Computed properties of TaNbW2S8 (Pmm2)

The starting structure is that of WS2 (P6_3/mmc), with 1/4 of the W replaced by Nb and 1/4 of the W replaced by Ta in one ordered arrangement.

The geometry is from PBE+D3(BJ) (VASP, 500 eV cutoff) under symmetry constraints.

Computing times, on virtual CPUs of a shared server
Method | k-points | One run
PBE+D3(BJ) (VASP) | 10×3×6 | 2.9 min on 4 CPUs
r2SCAN (VASP) | 10×3×6 | 3 min on 6 CPUs
One run is the wall time to compute the 12-atom cell from scratch, at fixed geometry with those k-points, plus any analysis of its bands, orbitals and charges, which differs between methods.

The density of states is a broadened average over interpolated bands, and can be 20% or more from the value at the Fermi level itself. The formation energy's elemental references include the S8 molecule.

The crystal is orthorhombic (Pmm2). Its primitive cell in POSCAR format:
TaNbW2S8
1.0
3.2236 0 0
0 12.0139 0
0 0 5.5904
S Nb Ta W
8 1 1 2
Direct
0.5 0.1318 0.167
0 0.6288 0.333
0.5 0.8682 0.167
0 0.3712 0.333
0 0.1332 0.6666
0.5 0.6288 0.8331
0 0.8668 0.6666
0.5 0.3712 0.8331
0.5 0 0.8312
0 0 0.3369
0.5 0.5 0.1663
0 0.5 0.6663

Property | PBE+D3(BJ)
Formation energy (eV/atom) | −1.043
Volume per atom (Å³) | 18.04
Density of states within 0.4 eV of E_F (states/eV per atom) | 0.34

It has no band gap in PBE+D3(BJ), and the states at the Fermi level are mainly Nb d, Ta d and S p.